Relaxed structures: HfWN2

Biaxial strain was applied to HfWN2 in the (0001) plane. Positive strain is tensile. Indices refer to the conventional cell of the ordered crystal (P-6m2). The atoms and the rest of the lattice relaxed, so that the only stress is the imposed one.

HfWN2 (P-6m2), -2.4% biaxial strain in the (0001) plane, relaxed in PBE (VASP):
{"group": "P-6m2", "cell": {"a": 2.894, "c": 5.863}, "sites": [["Hf", "1f", "2/3", "1/3", 0.5], ["N", "2g", 0, 0, 0.2248], ["W", "1c", "1/3", "2/3", 0]]}

HfWN2 (P-6m2), -2.4% biaxial strain in the (0001) plane, relaxed in r2SCAN (VASP):
{"group": "P-6m2", "cell": {"a": 2.869, "c": 5.858}, "sites": [["Hf", "1f", "2/3", "1/3", 0.5], ["N", "2g", 0, 0, 0.2242], ["W", "1c", "1/3", "2/3", 0]]}

HfWN2 (P-6m2), -1.2% biaxial strain in the (0001) plane, relaxed in PBE (VASP):
{"group": "P-6m2", "cell": {"a": 2.93, "c": 5.812}, "sites": [["Hf", "1f", "2/3", "1/3", 0.5], ["N", "2g", 0, 0, 0.2255], ["W", "1c", "1/3", "2/3", 0]]}

HfWN2 (P-6m2), -1.2% biaxial strain in the (0001) plane, relaxed in r2SCAN (VASP):
{"group": "P-6m2", "cell": {"a": 2.905, "c": 5.812}, "sites": [["Hf", "1f", "2/3", "1/3", 0.5], ["N", "2g", 0, 0, 0.2245], ["W", "1c", "1/3", "2/3", 0]]}

HfWN2 (P-6m2), +1.2% biaxial strain in the (0001) plane, relaxed in PBE (VASP):
{"group": "P-6m2", "cell": {"a": 3.001, "c": 5.688}, "sites": [["Hf", "1f", "2/3", "1/3", 0.5], ["N", "2g", 0, 0, 0.2282], ["W", "1c", "1/3", "2/3", 0]]}

HfWN2 (P-6m2), +1.2% biaxial strain in the (0001) plane, relaxed in r2SCAN (VASP):
{"group": "P-6m2", "cell": {"a": 2.975, "c": 5.7}, "sites": [["Hf", "1f", "2/3", "1/3", 0.5], ["N", "2g", 0, 0, 0.2266], ["W", "1c", "1/3", "2/3", 0]]}

HfWN2 (P-6m2), +2.4% biaxial strain in the (0001) plane, relaxed in PBE (VASP):
{"group": "P-6m2", "cell": {"a": 3.037, "c": 5.622}, "sites": [["Hf", "1f", "2/3", "1/3", 0.5], ["N", "2g", 0, 0, 0.2304], ["W", "1c", "1/3", "2/3", 0]]}

HfWN2 (P-6m2), +2.4% biaxial strain in the (0001) plane, relaxed in r2SCAN (VASP):
{"group": "P-6m2", "cell": {"a": 3.011, "c": 5.635}, "sites": [["Hf", "1f", "2/3", "1/3", 0.5], ["N", "2g", 0, 0, 0.2284], ["W", "1c", "1/3", "2/3", 0]]}

HfWN2 (P-6m2), +2.4% biaxial strain in the (0001) plane, other dimensions held, relaxed in PBE (VASP):
{"group": "P-6m2", "cell": {"a": 3.037, "c": 5.752}, "sites": [["Hf", "1f", "2/3", "1/3", 0.5], ["N", "2g", 0, 0, 0.2265], ["W", "1c", "1/3", "2/3", 0]]}

HfWN2 (P-6m2), +2.4% biaxial strain in the (0001) plane, other dimensions held, relaxed in r2SCAN (VASP):
{"group": "P-6m2", "cell": {"a": 3.011, "c": 5.76}, "sites": [["Hf", "1f", "2/3", "1/3", 0.5], ["N", "2g", 0, 0, 0.2248], ["W", "1c", "1/3", "2/3", 0]]}
